Computed properties of AmI3 (P63/m)

AmI3 was modelled from AmCl3 (P63/m) by replacing Cl by I.

The geometry is from PBEsol (our DFT code, 420 eV cutoff) under symmetry constraints. Values from LDA+U (our DFT code; an effective U of 4 eV on Am f (orthogonalised atomic orbitals)) follow a separate relaxation.

Computing times, on virtual CPUs of a shared AMD EPYC server
Method | k-points | One run
PBEsol (our DFT code) | 5×5×8 | 2.7 min on 1 CPU
LDA+U (our DFT code) | 5×5×8 | 2.2 min on 1 CPU
r2SCAN (our DFT code) | 5×5×8 | 1.9 min on 2 CPUs
HSE06 (our DFT code) | 4×4×7 | 8.4 min on 16 CPUs
One run is the wall time to compute the 8-atom cell from scratch, at fixed geometry with those k-points, plus any analysis of its bands, orbitals and charges, which differs between methods.

PBEsol often misses the gap of magnetic compounds like this one. The formation energy's elemental references include fcc Am and the I2 molecule. Spin-orbit coupling leaves real trivalent Am with no net moment, so Am's spin moment doesn't compare with a measured moment. A false metallic state tends to favour parallel spins. Real UO2, for one, is an antiferromagnet, and NpO2 and PuO2 have no ordered moment. Spin-orbit coupling is strong in a 5f shell, and a method leaves it out unless its name or settings say otherwise. PBEsol: Without a Hubbard U, the 5f levels lie too near the Fermi level, and PBEsol's volumes for magnetic 5f compounds are typically 4 to 5% below the measured ones. LDA+U: A partly filled 5f shell can settle in one of several states, which need not be the lowest, nor the same in every cell. Bulk AmI3 was computed with parallel spins. At its relaxed geometry under PBEsol, the lower of two antiparallel starts ends about 35 meV per magnetic atom higher, and no other order was tried.

data_AmI3
_symmetry_space_group_name_H-M 'P63/m'
_symmetry_Int_Tables_number 176
_cell_length_a 8.785
_cell_length_b 8.785
_cell_length_c 4.325
_cell_angle_alpha 90
_cell_angle_beta 90
_cell_angle_gamma 120
loop_
_atom_site_label
_atom_site_fract_x
_atom_site_fract_y
_atom_site_fract_z
I1 0.0897 0.3878 0.25
Am1 0.6667 0.3333 0.25

Method | Formation energy (eV/atom) | Spin moment per atom (μB) | Volume per atom (Å³) | Bulk modulus (GPa)
PBEsol | −1.403 | 1.50 | 36.13 | 20
LDA+U | n/a | 1.51 | 34.86 | n/a

r2SCAN in our DFT code disagrees on the volume per atom, giving 39.65 Å³. MS-PBEl in the program VASP has no result, as it relaxes the crystal to another structure. MS0 in the program VASP has no result, as it relaxes the crystal to another structure.

At 0 K, PBEsol finds no imaginary vibration at the zone centre.